Relaxed structures: Zn2SSe

The S and Se atoms of Zn2SSe were arranged in different patterns on the sites that they share. All patterns used one cell of 16 atoms with 8 of these sites, and the atoms and the lattice relaxed.

Zn2SSe (P3m1), P3m1 order with 38% unlike pairs, relaxed in PBE (VASP):
{"group": "P3m1", "cell": {"a": 3.95, "c": 25.892}, "sites": [["S", "1a", 0, 0, 0.1574], ["S", "1a", 0, 0, 0.4074], ["S", "1a", 0, 0, 0.6574], ["S", "1b", "1/3", "2/3", 0.7771], ["Se", "1a", 0, 0, 0.903], ["Se", "1b", "1/3", "2/3", 0.2829], ["Se", "1c", "2/3", "1/3", 0.0329], ["Se", "1c", "2/3", "1/3", 0.5329], ["Zn", "1a", 0, 0, 0.2483], ["Zn", "1a", 0, 0, 0.4983], ["Zn", "1a", 0, 0, 0.7487], ["Zn", "1a", 0, 0, 0.9985], ["Zn", "1b", "1/3", "2/3", 0.379], ["Zn", "1b", "1/3", "2/3", 0.8682], ["Zn", "1c", "2/3", "1/3", 0.129], ["Zn", "1c", "2/3", "1/3", 0.629]]}

Zn2SSe (P3m1), P3m1 order with 25% unlike pairs, relaxed in PBE (VASP):
{"group": "P3m1", "cell": {"a": 3.951, "c": 25.882}, "sites": [["S", "1a", 0, 0, 0.1561], ["S", "1a", 0, 0, 0.6561], ["S", "1b", "1/3", "2/3", 0.2757], ["S", "1c", "2/3", "1/3", 0.036], ["Se", "1a", 0, 0, 0.4016], ["Se", "1a", 0, 0, 0.9119], ["Se", "1b", "1/3", "2/3", 0.7817], ["Se", "1c", "2/3", "1/3", 0.5316], ["Zn", "1a", 0, 0, 0.0078], ["Zn", "1a", 0, 0, 0.2474], ["Zn", "1a", 0, 0, 0.4972], ["Zn", "1a", 0, 0, 0.7471], ["Zn", "1b", "1/3", "2/3", 0.3669], ["Zn", "1b", "1/3", "2/3", 0.8775], ["Zn", "1c", "2/3", "1/3", 0.1275], ["Zn", "1c", "2/3", "1/3", 0.6278]]}

Zn2SSe (P3m1), P3m1 order with 12% unlike pairs, relaxed in PBE (VASP):
{"group": "P3m1", "cell": {"a": 3.951, "c": 25.882}, "sites": [["S", "1a", 0, 0, 0.1587], ["S", "1a", 0, 0, 0.3984], ["S", "1b", "1/3", "2/3", 0.2783], ["S", "1c", "2/3", "1/3", 0.0386], ["Se", "1a", 0, 0, 0.6542], ["Se", "1a", 0, 0, 0.9145], ["Se", "1b", "1/3", "2/3", 0.7842], ["Se", "1c", "2/3", "1/3", 0.5239], ["Zn", "1a", 0, 0, 0.0104], ["Zn", "1a", 0, 0, 0.25], ["Zn", "1a", 0, 0, 0.4894], ["Zn", "1a", 0, 0, 0.7498], ["Zn", "1b", "1/3", "2/3", 0.3698], ["Zn", "1b", "1/3", "2/3", 0.88], ["Zn", "1c", "2/3", "1/3", 0.1301], ["Zn", "1c", "2/3", "1/3", 0.6198]]}
